Crystal record: Fe2Ru2Ni (I4mm)

This crystal was derived from Fe2Co2Ni (I4mm; itself made from Fe by substitution) by replacing Co by Ru.

Method
VASP relaxed the cell in PBEsol, with PBE PAW potentials (Fe, Ni, Ru_pv), a 500 eV cutoff, Gaussian smearing of 0.1 eV. That geometry also served for revTPSS (VASP). A copy was also relaxed with the machine-learned potential PET-OMat-S.

Computing times, on virtual CPUs of a shared server
Method | k-points | One run
PBEsol (VASP) | 13×13×13 | 3.8 min on 4 CPUs
revTPSS (VASP) | 13×13×13 | 52 min on 4 CPUs
PET-OMat-S | n/a | under 1 s on 1 CPU
One run is the wall time to compute the 5-atom cell from scratch, at fixed geometry with those k-points, plus any analysis of its bands, orbitals and charges, which differs between methods.

The cell's proportions changed by 40% as it relaxed. The density of states is a broadened average over interpolated bands, and can be 20% or more from the value at the Fermi level itself. Bulk Fe2Ru2Ni was computed with parallel spins. At its relaxed geometry under PBEsol, one antiparallel start ends within 15 meV per magnetic atom, so the true order is left open.

Structure
Tetragonal, I4mm (No. 107), with a = 2.589 Å, c = 17.781 Å
Fe 2a (0, 0, 0.1993), 2a (0, 0, 0.7962)
Ru 2a (0, 0, 0.0029), 2a (0, 0, 0.3962)
Ni 2a (0, 0, 0.6054)

Properties
Property | Method and value
Formation energy (eV/atom) | PBEsol gives 0.131, PET-OMat-S gives 0.125
Spin moment per atom (μB) | PBEsol gives 0.95, revTPSS gives 1.06
Volume per atom (Å³) | PBEsol gives 11.92, PET-OMat-S gives 12.50
Bulk modulus (GPa) | PET-OMat-S gives 134
Density of states at E_F (states/eV per atom) | PBEsol gives 1.26, revTPSS gives 1.18

It has no band gap in PBEsol, and the states at the Fermi level are mainly Fe d and Ru d.

Stability
At 0 K, PET-OMat-S finds no imaginary vibration in a supercell of 80 atoms. In PBEsol it is unstable against its elements.